Tetragonal HfV5Sn2 from first principles

HfV5Sn2 was modelled from TiV5Sn2 (P-4m2) by replacing Ti by Hf.

We optimised the atoms and lattice with plane-wave r2SCAN in our DFT code, keeping the symmetry. We then ran the hybrid HSE06 (our DFT code) on the result. For comparison we relaxed it with PBEsol (our DFT code) and the machine-learned potential PET-OMat-S.

Computing times, on virtual CPUs of a shared Intel Xeon server
Method | k-points | One run
r2SCAN (our DFT code) | 8×8×8 | 3.4 min on 1 CPU
r2SCAN (VASP) | 8×8×8 | not given
PBEsol (our DFT code) | 8×8×8 | 1.9 min on 1 CPU
MS-B86bl (VASP) | 8×8×8 | not given
r2SCAN+SOC (our DFT code) | 8×8×8 | 4.1 min on 2 CPUs
HSE06 (our DFT code) | 7×7×7 | 1.7 min on 8 CPUs
PET-OMat-S | n/a | under 1 s on 1 CPU
One run is the wall time to compute the 8-atom cell from scratch, at fixed geometry with those k-points, plus any analysis of its bands, orbitals and charges, which differs between methods.

HSE06 tends to make a metal's bands too wide and its moments too large, so a GGA is often nearer to measurement. The density of states is a broadened average over interpolated bands, and can be 20% or more from the value at the Fermi level itself.

The crystal is tetragonal (P-4m2). Its primitive cell in extended XYZ format, in Å:
8
Lattice="5.1032 0 0 0 5.1032 0 0 0 4.9545" pbc="T T T"
Hf 0 0 0
V 0 0 2.477
V 2.552 1.366 1.15
V 1.366 2.552 3.805
V 2.552 3.737 1.15
V 3.737 2.552 3.805
Sn 2.552 0 3.585
Sn 0 2.552 1.369

Property | Method and value
Formation energy (eV/atom) | r2SCAN gives −0.051, PBEsol gives −0.069, PET-OMat-S gives −0.026
Volume per atom (Å³) | r2SCAN gives 16.13, PBEsol gives 15.78, PET-OMat-S gives 16.39
Bulk modulus (GPa) | PET-OMat-S gives 129
Density of states at E_F (states/eV per atom) | r2SCAN gives 1.16, HSE06 gives 0.78, PBEsol gives 1.25
Highest phonon at Γ (cm⁻¹) | PBEsol gives 293, PET-OMat-S gives 291

It has no band gap in r2SCAN, and the states at the Fermi level are mainly V d. It has none in HSE06 either.

At 0 K, PBEsol finds an imaginary vibration in a supercell of 96 atoms, which may only come from too few k-points.